Relaxed structures: LaYSc2O6

In LaYSc2O6, every Y atom was replaced by Al or Lu. Each began in the structure of LaYSc2O6, and the atoms and the lattice relaxed within its symmetry.

LaYSc2O6 (P-3m1), unstable to distortion according to a learned potential, relaxed in r2SCAN (VASP):
{"group": "P-3m1", "cell": {"a": 3.665, "c": 12.32}, "sites": [["La", "1b", 0, 0, 0.5], ["O", "2c", 0, 0, 0.2405], ["O", "2d", "1/3", "2/3", 0.0773], ["O", "2d", "1/3", "2/3", 0.4092], ["Sc", "2d", "1/3", "2/3", 0.242], ["Y", "1a", 0, 0, 0]]}

LaYSc2O6 (P-3m1), unstable to distortion according to a learned potential, relaxed in PBE (GPAW):
{"group": "P-3m1", "cell": {"a": 3.673, "c": 12.383}, "sites": [["La", "1b", 0, 0, 0.5], ["O", "2c", 0, 0, 0.24], ["O", "2d", "1/3", "2/3", 0.0772], ["O", "2d", "1/3", "2/3", 0.4086], ["Sc", "2d", "1/3", "2/3", 0.2416], ["Y", "1a", 0, 0, 0]]}

LaAlSc2O6 (P-3m1), unstable to distortion according to a learned potential, relaxed in r2SCAN (VASP):
{"group": "P-3m1", "cell": {"a": 3.494, "c": 12.422}, "sites": [["Al", "1a", 0, 0, 0], ["La", "1b", 0, 0, 0.5], ["O", "2c", 0, 0, 0.2325], ["O", "2d", "1/3", "2/3", 0.0642], ["O", "2d", "1/3", "2/3", 0.401], ["Sc", "2d", "1/3", "2/3", 0.2327]]}

LaAlSc2O6 (P-3m1), unstable to distortion according to a learned potential, relaxed in PBE (GPAW):
{"group": "P-3m1", "cell": {"a": 3.513, "c": 12.489}, "sites": [["Al", "1a", 0, 0, 0], ["La", "1b", 0, 0, 0.5], ["O", "2c", 0, 0, 0.2328], ["O", "2d", "1/3", "2/3", 0.065], ["O", "2d", "1/3", "2/3", 0.4012], ["Sc", "2d", "1/3", "2/3", 0.2331]]}

LaLuSc2O6 (P-3m1), unstable to distortion according to a learned potential, relaxed in r2SCAN (VASP):
{"group": "P-3m1", "cell": {"a": 3.64, "c": 12.321}, "sites": [["La", "1b", 0, 0, 0.5], ["Lu", "1a", 0, 0, 0], ["O", "2c", 0, 0, 0.2382], ["O", "2d", "1/3", "2/3", 0.0752], ["O", "2d", "1/3", "2/3", 0.4078], ["Sc", "2d", "1/3", "2/3", 0.24]]}

LaLuSc2O6 (P-3m1), unstable to distortion according to a learned potential, relaxed in PBE (GPAW):
{"group": "P-3m1", "cell": {"a": 3.651, "c": 12.407}, "sites": [["La", "1b", 0, 0, 0.5], ["Lu", "1a", 0, 0, 0], ["O", "2c", 0, 0, 0.2392], ["O", "2d", "1/3", "2/3", 0.0762], ["O", "2d", "1/3", "2/3", 0.4077], ["Sc", "2d", "1/3", "2/3", 0.2406]]}
